Relaxed structures: CaLaAgCu

In CaLaAgCu, every Ca atom was replaced by Sc, Sr or Y. Each began in the structure of CaLaAgCu, and the atoms and the lattice relaxed within its symmetry.

CaLaAgCu (F-43m), relaxed in LDA (Quantum ESPRESSO):
{"group": "F-43m", "cell": {"a": 7.139}, "sites": [["Ag", "4d", 0.25, 0.25, 0.75], ["Ca", "4a", 0, 0, 0], ["Cu", "4c", 0.25, 0.25, 0.25], ["La", "4b", 0, 0, 0.5]]}

CaLaAgCu (F-43m), relaxed in r2SCAN+SOC (our DFT code):
{"group": "F-43m", "cell": {"a": 7.347}, "sites": [["Ag", "4d", 0.25, 0.25, 0.75], ["Ca", "4a", 0, 0, 0], ["Cu", "4c", 0.25, 0.25, 0.25], ["La", "4b", 0, 0, 0.5]]}

ScLaAgCu (F-43m), unstable to distortion according to a learned potential, relaxed in PBEsol (our DFT code):
{"group": "F-43m", "cell": {"a": 7.035}, "sites": [["Ag", "4d", 0.25, 0.25, 0.75], ["Cu", "4c", 0.25, 0.25, 0.25], ["La", "4b", 0, 0, 0.5], ["Sc", "4a", 0, 0, 0]]}

ScLaAgCu (F-43m), unstable to distortion according to a learned potential, relaxed in LDA (Quantum ESPRESSO):
{"group": "F-43m", "cell": {"a": 6.945}, "sites": [["Ag", "4d", 0.25, 0.25, 0.75], ["Cu", "4c", 0.25, 0.25, 0.25], ["La", "4b", 0, 0, 0.5], ["Sc", "4a", 0, 0, 0]]}

ScLaAgCu (F-43m), unstable to distortion according to a learned potential, relaxed in r2SCAN+SOC (our DFT code):
{"group": "F-43m", "cell": {"a": 7.124}, "sites": [["Ag", "4d", 0.25, 0.25, 0.75], ["Cu", "4c", 0.25, 0.25, 0.25], ["La", "4b", 0, 0, 0.5], ["Sc", "4a", 0, 0, 0]]}

SrLaAgCu (F-43m), relaxed in PBEsol (our DFT code):
{"group": "F-43m", "cell": {"a": 7.417}, "sites": [["Ag", "4d", 0.25, 0.25, 0.75], ["Cu", "4c", 0.25, 0.25, 0.25], ["La", "4b", 0, 0, 0.5], ["Sr", "4a", 0, 0, 0]]}

SrLaAgCu (F-43m), relaxed in LDA (Quantum ESPRESSO):
{"group": "F-43m", "cell": {"a": 7.303}, "sites": [["Ag", "4d", 0.25, 0.25, 0.75], ["Cu", "4c", 0.25, 0.25, 0.25], ["La", "4b", 0, 0, 0.5], ["Sr", "4a", 0, 0, 0]]}

SrLaAgCu (F-43m), relaxed in r2SCAN+SOC (our DFT code):
{"group": "F-43m", "cell": {"a": 7.528}, "sites": [["Ag", "4d", 0.25, 0.25, 0.75], ["Cu", "4c", 0.25, 0.25, 0.25], ["La", "4b", 0, 0, 0.5], ["Sr", "4a", 0, 0, 0]]}

YLaAgCu (F-43m), relaxed in LDA (Quantum ESPRESSO):
{"group": "F-43m", "cell": {"a": 7.117}, "sites": [["Ag", "4d", 0.25, 0.25, 0.75], ["Cu", "4c", 0.25, 0.25, 0.25], ["La", "4b", 0, 0, 0.5], ["Y", "4a", 0, 0, 0]]}

SrLaAgCu (F-43m), held on the lattice of CaLaAgCu, relaxed in r2SCAN (our DFT code):
{"group": "F-43m", "cell": {"a": 7.349}, "sites": [["Ag", "4d", 0.25, 0.25, 0.75], ["Cu", "4c", 0.25, 0.25, 0.25], ["La", "4b", 0, 0, 0.5], ["Sr", "4a", 0, 0, 0]]}

SrLaAgCu (F-43m), held on the lattice of CaLaAgCu, relaxed in PBEsol (our DFT code):
{"group": "F-43m", "cell": {"a": 7.248}, "sites": [["Ag", "4d", 0.25, 0.25, 0.75], ["Cu", "4c", 0.25, 0.25, 0.25], ["La", "4b", 0, 0, 0.5], ["Sr", "4a", 0, 0, 0]]}

SrLaAgCu (F-43m), held on the lattice of CaLaAgCu, relaxed in LDA (Quantum ESPRESSO):
{"group": "F-43m", "cell": {"a": 7.139}, "sites": [["Ag", "4d", 0.25, 0.25, 0.75], ["Cu", "4c", 0.25, 0.25, 0.25], ["La", "4b", 0, 0, 0.5], ["Sr", "4a", 0, 0, 0]]}

SrLaAgCu (F-43m), held on the lattice of CaLaAgCu, relaxed in r2SCAN+SOC (our DFT code):
{"group": "F-43m", "cell": {"a": 7.347}, "sites": [["Ag", "4d", 0.25, 0.25, 0.75], ["Cu", "4c", 0.25, 0.25, 0.25], ["La", "4b", 0, 0, 0.5], ["Sr", "4a", 0, 0, 0]]}
